Relaxed structures: Li2LaYTe4

One point defect at a time was put into Li2LaYTe4: Y-on-Li antisite (site 1 of 2); Li-on-Y antisite. The perfect cell has 32 atoms. Its lattice was held, and the atoms relaxed.

Li2LaYTe4 (P2/m), relaxed in PBEsol:
{"group": "P2/m", "cell": {"a": 7.383, "b": 4.385, "c": 7.598, "beta": 110.01}, "sites": [["La", "1e", 0.5, 0.5, 0], ["Li", "1a", 0, 0, 0], ["Li", "1f", 0, 0.5, 0.5], ["Te", "2m", 0.2355, 0, 0.7345], ["Te", "2n", 0.2408, 0.5, 0.2571], ["Y", "1g", 0.5, 0, 0.5]]}

A neutral Y-on-Li antisite (site 1 of 2) in Li2LaYTe4 (P2/m), 32-atom cell, relaxed in r2SCAN:
{"group": "C2/m", "cell": {"a": 17.552, "b": 8.913, "c": 12.504, "beta": 91.41}, "sites": [["La", "8j", 0.1274, 0.2511, 0.2528], ["Li", "2b", 0, 0.5, 0], ["Li", "4i", 0.2488, 0, 0.5011], ["Li", "8j", 0.1261, 0.2572, 0.7437], ["Te", "4i", 0.0048, 0.5, 0.7493], ["Te", "4i", 0.0058, 0, 0.7512], ["Te", "4i", 0.2413, 0, 0.753], ["Te", "4i", 0.2424, 0.5, 0.7522], ["Te", "8j", 0.1242, 0.2496, 0.508], ["Te", "8j", 0.1245, 0.2491, 0.9929], ["Y", "2a", 0, 0, 0], ["Y", "2c", 0, 0, 0.5], ["Y", "2d", 0, 0.5, 0.5], ["Y", "4i", 0.2496, 0.5, 0.9999]]}

A neutral Y-on-Li antisite (site 1 of 2) in Li2LaYTe4 (P2/m), 32-atom cell, relaxed in PBEsol:
{"group": "C2/m", "cell": {"a": 17.187, "b": 8.77, "c": 12.272, "beta": 91.75}, "sites": [["La", "8j", 0.1282, 0.2512, 0.2532], ["Li", "2b", 0, 0.5, 0], ["Li", "4i", 0.2492, 0, 0.5006], ["Li", "8j", 0.1247, 0.2557, 0.7458], ["Te", "4i", 0.0057, 0.5, 0.7512], ["Te", "4i", 0.0067, 0, 0.751], ["Te", "4i", 0.2389, 0, 0.7515], ["Te", "4i", 0.2405, 0.5, 0.7506], ["Te", "8j", 0.1236, 0.2515, 0.9916], ["Te", "8j", 0.1258, 0.2497, 0.5098], ["Y", "2a", 0, 0, 0], ["Y", "2c", 0, 0, 0.5], ["Y", "2d", 0, 0.5, 0.5], ["Y", "4i", 0.2496, 0, 0.0002]]}

A neutral Li-on-Y antisite in Li2LaYTe4 (P2/m), 32-atom cell, spin-polarized, relaxed in r2SCAN:
{"group": "C2/m", "cell": {"a": 17.552, "b": 8.913, "c": 12.504, "beta": 91.41}, "sites": [["La", "8j", 0.1225, 0.2469, 0.7532], ["Li", "2a", 0, 0, 0], ["Li", "2c", 0, 0, 0.5], ["Li", "2d", 0, 0.5, 0.5], ["Li", "4i", 0.2474, 0.5, 0.9971], ["Li", "8j", 0.1231, 0.245, 0.2446], ["Te", "4i", 0.0071, 0.5, 0.2491], ["Te", "4i", 0.0077, 0, 0.2526], ["Te", "4i", 0.2446, 0.5, 0.2526], ["Te", "4i", 0.2459, 0, 0.2527], ["Te", "8j", 0.1248, 0.2541, 0.0076], ["Te", "8j", 0.1267, 0.2509, 0.4941], ["Y", "2b", 0, 0.5, 0], ["Y", "4i", 0.2498, 0, 0.4997]]}

A neutral Li-on-Y antisite in Li2LaYTe4 (P2/m), 32-atom cell, spin-polarized, relaxed in PBEsol:
{"group": "C2/m", "cell": {"a": 17.187, "b": 8.77, "c": 12.272, "beta": 91.75}, "sites": [["La", "8j", 0.1226, 0.2466, 0.7539], ["Li", "2a", 0, 0, 0], ["Li", "2c", 0, 0, 0.5], ["Li", "2d", 0, 0.5, 0.5], ["Li", "4i", 0.2473, 0.5, 0.9972], ["Li", "8j", 0.1235, 0.2467, 0.2464], ["Te", "4i", 0.0084, 0.5, 0.2508], ["Te", "4i", 0.0092, 0, 0.2528], ["Te", "4i", 0.2426, 0.5, 0.2509], ["Te", "4i", 0.2443, 0, 0.2513], ["Te", "8j", 0.1251, 0.2508, 0.4928], ["Te", "8j", 0.1258, 0.2527, 0.0096], ["Y", "2b", 0, 0.5, 0], ["Y", "4i", 0.2499, 0, 0.4996]]}
